Tetragonal TiNbCr2C2 from first principles

TiNbCr2C2 was derived from TiWCr2C2 (P4mm; itself made from NbCrN by substitution) by replacing W by Nb.

The geometry is from PBEsol (VASP, 520 eV cutoff) under symmetry constraints. Values from the machine-learned potential SevenNet-0 follow a separate relaxation.

Computing times, on virtual CPUs of a shared server
Method | k-points | One run
PBEsol (VASP) | 13×13×6 | 2.8 min on 1 CPU
SevenNet-0 | n/a | under 1 s on 1 CPU
One run is the wall time to compute the 6-atom cell from scratch, at fixed geometry with those k-points, plus any analysis of its bands, orbitals and charges, which differs between methods.

The density of states is a broadened average over interpolated bands, and can be 20% or more from the value at the Fermi level itself. The properties listed below are for a state with no moment on Cr. The formation energy's elemental references include diamond-cubic C.

Property | PBEsol | SevenNet-0
Formation energy (eV/atom) | −0.522 | −0.491
Volume per atom (Å³) | 10.99 | 11.01
Bulk modulus (GPa) | n/a | 267
Density of states at E_F (states/eV per atom) | 0.43 | n/a

It has no band gap in PBEsol, and the states at the Fermi level are mainly Cr d.

At 0 K, SevenNet-0 finds no imaginary vibration in a supercell of 24 atoms.

data_TiNbCr2C2
_symmetry_space_group_name_H-M 'P4mm'
_symmetry_Int_Tables_number 99
_cell_length_a 3.061
_cell_length_b 3.061
_cell_length_c 7.038
_cell_angle_alpha 90
_cell_angle_beta 90
_cell_angle_gamma 90
loop_
_atom_site_label
_atom_site_fract_x
_atom_site_fract_y
_atom_site_fract_z
C1 0 0 0.1504
C2 0.5 0.5 0.8455
Ti1 0 0 0.849
Cr1 0 0 0.4284
Cr2 0.5 0.5 0.576
Nb1 0.5 0.5 0.1507